Monoclinic Rb2Ti3CrO9 from first principles

The starting structure is that of K2Ti4O9 (C2/m), with the Ti on one of its sites replaced by Cr, and K replaced by Rb.

Method
VASP relaxed the atoms and the lattice in PBE+U, with PBE PAW potentials (O, Ti_pv, Cr_pv, Rb_sv), a 520 eV cutoff, Gaussian smearing of 0.05 eV, U = 3.7 eV on Cr d and 6×6×2 k-points along the computed cell's own vectors. r2SCAN was run once at that geometry, with no U, from the same starting spins. Its potential for Cr has the 3p shell in the core. The spins are collinear and spin–orbit coupling is left out, so no moment has an orbital part. An atom's moment is the part within a sphere round it, so the atoms' moments needn't add up to the cell's. In a test, such moments on V to Ni lay typically 0.2 to 0.4 μB from measured ordered moments. In a test, a search of spin orders like the one below ended with antiparallel spins for three in four known antiferromagnets, and with parallel ones for seven in eight ferromagnets.

Computing times, on virtual CPUs of a shared server
Method | k-points | Work | Runs | Total CPU time
PBE+U (VASP) | 6×6×2 | 1 cell of 30 atoms, relaxed | 5 | 11 h
r2SCAN (VASP) | 6×6×2 | 1 cell of 30 atoms, fixed geometry | 1 | 6.5 h
A total includes any relaxation, mostly from another method's geometry, and further runs for band edges, spin states, other properties or references, whose cells and meshes can differ.

The PBE+U formation energy is against the pure elements, each relaxed by the same method but with no U on Cr. It includes the fitted corrections of Wang et al. (2021) that the Materials Project uses: −0.687 eV for each O and −1.999 eV for each Cr. In a test on known compounds, such values lay typically 0.05 eV per atom from measured enthalpies, and over 0.18 in one case of ten. It doesn't show whether the crystal is stable against other compounds.

Results
Property | Method and value
Net spin moment of the 30-atom cell | PBE+U gives 0.00 μB, r2SCAN gives 0.00 μB
Formation energy | PBE+U gives −2.930 eV/atom
Volume | PBE+U gives 14.41 Å³ per atom

In PBE+U the state given has antiparallel spins that cancel, and a gap at the computed k-points. Its spins started with sizes of 4 μB on Cr. The crystal was first relaxed from a start with parallel spins, and one other pattern of signs was then tried at that geometry. That lay 1 meV per atom of Cr below the first state, so it was relaxed in its turn and is the one given. The first had parallel spins, with a net moment of 4.00 μB for this cell. So small a difference leaves the true order open. The relaxation kept the symmetry of the atoms and their starting spins. Any distortions of under 0.02 Å were then averaged out.

Structure
The crystal is monoclinic (C2/m). Its 30-atom cell in extended XYZ format, in Å:
30
Lattice="0 -3.818 0 -9.7732 1.909 -0.0453 3.6304 0 -11.5661" pbc="T T T"
O -2.739 -1.909 -8.086
O -3.403 0 -3.525
O -2.848 0 -9.981
O -3.295 -1.909 -1.63
O -4.399 0 -7.492
O -1.744 -1.909 -4.119
O -1.172 -1.909 -10.665
O -4.97 0 -0.946
O -5.01 -1.909 -9.54
O -1.133 0 -2.071
O -6.567 -1.909 -7.265
O 0.424 0 -4.346
O 0.977 0 -11.097
O -7.12 -1.909 -0.515
O -0.575 0 -8.569
O -5.568 -1.909 -3.043
O -1.736 0 -6.07
O -4.407 -1.909 -5.542
Ti -2.408 0 -7.685
Ti -3.735 -1.909 -3.926
Ti -3.356 -1.909 -10.2
Ti -2.787 0 -1.412
Ti -0.772 0 -10.361
Ti -5.371 -1.909 -1.25
Cr -4.858 -1.909 -7.502
Cr -1.285 0 -4.11
Rb 0.355 -1.909 -6.629
Rb -6.498 0 -4.982
Rb 2.68 -1.909 -9.599
Rb -8.823 0 -2.012

Spin moments in μB, in the same order of atoms:
PBE+U: −0.01 0.01 0.00 0.00 −0.02 0.02 0.00 0.00 −0.01 0.01 −0.12 0.12 0.00 0.00 0.00 0.00 0.01 −0.01 −0.01 0.01 0.01 −0.01 0.00 0.00 2.10 −2.11 0.00 0.00 0.00 0.00
r2SCAN: 0.00 0.00 0.00 0.00 0.00 0.00 0.00 0.00 0.01 −0.01 −0.11 0.11 0.00 0.00 0.00 0.00 0.00 0.00 −0.01 0.01 0.01 −0.01 0.00 0.00 2.02 −2.02 0.00 0.00 0.00 0.00